Relaxed structures: ZrTiSi2

A uniaxial stress strained ZrTiSi2 along [010]. Positive strain is tensile. Indices refer to the conventional cell of the ordered crystal (Pmn21). The atoms and the rest of the lattice relaxed, so that the only stress is the imposed one.

ZrTiSi2 (Pmn21), -1.5% uniaxial strain along [010], relaxed in r2SCAN (VASP):
{"group": "Pmn2_1", "cell": {"a": 3.736, "b": 6.653, "c": 5.185}, "sites": [["Si", "2a", 0, 0.1907, 0.8609], ["Si", "2a", 0, 0.7223, 0.6394], ["Ti", "2a", 0, 0.0755, 0.3733], ["Zr", "2a", 0, 0.5768, 0.1264]]}

ZrTiSi2 (Pmn21), -1.5% uniaxial strain along [010], relaxed in PBEsol (Quantum ESPRESSO):
{"group": "Pmn2_1", "cell": {"a": 3.72, "b": 6.595, "c": 5.15}, "sites": [["Si", "2a", 0, 0.1903, 0.859], ["Si", "2a", 0, 0.7223, 0.641], ["Ti", "2a", 0, 0.0757, 0.3728], ["Zr", "2a", 0, 0.5764, 0.1273]]}

ZrTiSi2 (Pmn21), -3% uniaxial strain along [010], relaxed in r2SCAN (VASP):
{"group": "Pmn2_1", "cell": {"a": 3.758, "b": 6.552, "c": 5.199}, "sites": [["Si", "2a", 0, 0.1902, 0.8618], ["Si", "2a", 0, 0.7222, 0.6385], ["Ti", "2a", 0, 0.077, 0.3731], ["Zr", "2a", 0, 0.5782, 0.1266]]}

ZrTiSi2 (Pmn21), -3% uniaxial strain along [010], relaxed in PBEsol (Quantum ESPRESSO):
{"group": "Pmn2_1", "cell": {"a": 3.744, "b": 6.495, "c": 5.163}, "sites": [["Si", "2a", 0, 0.1897, 0.8599], ["Si", "2a", 0, 0.7221, 0.64], ["Ti", "2a", 0, 0.0774, 0.3726], ["Zr", "2a", 0, 0.5779, 0.1275]]}

ZrTiSi2 (Pmn21), -4.5% uniaxial strain along [010], relaxed in r2SCAN (VASP):
{"group": "Pmn2_1", "cell": {"a": 3.781, "b": 6.451, "c": 5.213}, "sites": [["Si", "2a", 0, 0.1895, 0.8628], ["Si", "2a", 0, 0.722, 0.6375], ["Ti", "2a", 0, 0.0788, 0.3729], ["Zr", "2a", 0, 0.5798, 0.1268]]}

ZrTiSi2 (Pmn21), -4.5% uniaxial strain along [010], relaxed in PBEsol (Quantum ESPRESSO):
{"group": "Pmn2_1", "cell": {"a": 3.767, "b": 6.394, "c": 5.178}, "sites": [["Si", "2a", 0, 0.1889, 0.8609], ["Si", "2a", 0, 0.7217, 0.639], ["Ti", "2a", 0, 0.0792, 0.3724], ["Zr", "2a", 0, 0.5795, 0.1277]]}

ZrTiSi2 (Pmn21), -4.5% uniaxial strain along [010], other dimensions held, relaxed in r2SCAN (VASP):
{"group": "Pmn2_1", "cell": {"a": 3.716, "b": 6.451, "c": 5.172}, "sites": [["Si", "2a", 0, 0.1893, 0.8624], ["Si", "2a", 0, 0.7222, 0.6378], ["Ti", "2a", 0, 0.0785, 0.3737], ["Zr", "2a", 0, 0.5794, 0.126]]}

ZrTiSi2 (Pmn21), -4.5% uniaxial strain along [010], other dimensions held, relaxed in PBEsol (Quantum ESPRESSO):
{"group": "Pmn2_1", "cell": {"a": 3.699, "b": 6.394, "c": 5.137}, "sites": [["Si", "2a", 0, 0.1888, 0.8606], ["Si", "2a", 0, 0.722, 0.6393], ["Ti", "2a", 0, 0.0789, 0.3733], ["Zr", "2a", 0, 0.5791, 0.1268]]}
